Relaxed structures: CdGa2GeN4

In strained CdGa2GeN4, one Cd atom in 4 was replaced by Ag, In or Hg. All runs used one cell of 32 atoms, in which the atoms and the lattice normal to the strained plane relaxed.

CdGa2GeN4 (I-4), under +1.5% of biaxial strain in the (001) plane, relaxed in PBEsol (VASP):
{"group": "I-4", "cell": {"a": 4.66, "c": 9.077}, "sites": [["Cd", "2a", 0, 0, 0], ["Ga", "2b", 0, 0, 0.5], ["Ga", "2d", 0, 0.5, 0.75], ["Ge", "2c", 0, 0.5, 0.25], ["N", "8g", 0.2168, 0.7661, 0.3618]]}

Ag substituting for Cd in CdGa2GeN4 (I-4), under +1.5% of biaxial strain in the (001) plane, 1 in 4, spin-polarized, relaxed in PBEsol (VASP):
{"group": "I-4", "cell": {"a": 6.591, "c": 18.159}, "sites": [["Ag", "2a", 0, 0, 0], ["Cd", "2b", 0, 0, 0.5], ["Cd", "2c", 0, 0.5, 0.25], ["Cd", "2d", 0, 0.5, 0.75], ["Ga", "4e", 0, 0, 0.2501], ["Ga", "4f", 0, 0.5, 0.5012], ["Ga", "8g", 0.2491, 0.25, 0.8751], ["Ge", "8g", 0.2497, 0.7502, 0.875], ["N", "8g", 0.0078, 0.2767, 0.0696], ["N", "8g", 0.0084, 0.7748, 0.319], ["N", "8g", 0.0086, 0.7747, 0.819], ["N", "8g", 0.0087, 0.274, 0.5693]]}

In substituting for Cd in CdGa2GeN4 (I-4), under +1.5% of biaxial strain in the (001) plane, 1 in 4, relaxed in PBEsol (VASP):
{"group": "I-4", "cell": {"a": 6.591, "c": 18.284}, "sites": [["Cd", "2b", 0, 0, 0.5], ["Cd", "2c", 0, 0.5, 0.25], ["Cd", "2d", 0, 0.5, 0.75], ["Ga", "4e", 0, 0, 0.2502], ["Ga", "4f", 0, 0.5, 0.5012], ["Ga", "8g", 0.2475, 0.7502, 0.6256], ["Ge", "8g", 0.2478, 0.2505, 0.6255], ["In", "2a", 0, 0, 0], ["N", "8g", 0.0083, 0.7753, 0.819], ["N", "8g", 0.0084, 0.2693, 0.067], ["N", "8g", 0.0084, 0.2743, 0.5692], ["N", "8g", 0.0085, 0.7735, 0.3195]]}

Hg substituting for Cd in CdGa2GeN4 (I-4), under +1.5% of biaxial strain in the (001) plane, 1 in 4, relaxed in PBEsol (VASP):
{"group": "I-4", "cell": {"a": 6.591, "c": 18.207}, "sites": [["Cd", "2b", 0, 0, 0.5], ["Cd", "2c", 0, 0.5, 0.25], ["Cd", "2d", 0, 0.5, 0.75], ["Ga", "4e", 0, 0, 0.2497], ["Ga", "4f", 0, 0.5, 0.5004], ["Ga", "8g", 0.2494, 0.75, 0.6253], ["Ge", "8g", 0.2492, 0.2499, 0.6253], ["Hg", "2a", 0, 0, 0], ["N", "8g", 0.0084, 0.2791, 0.0705], ["N", "8g", 0.0085, 0.2744, 0.5691], ["N", "8g", 0.0085, 0.7744, 0.8191], ["N", "8g", 0.0087, 0.7752, 0.3187]]}
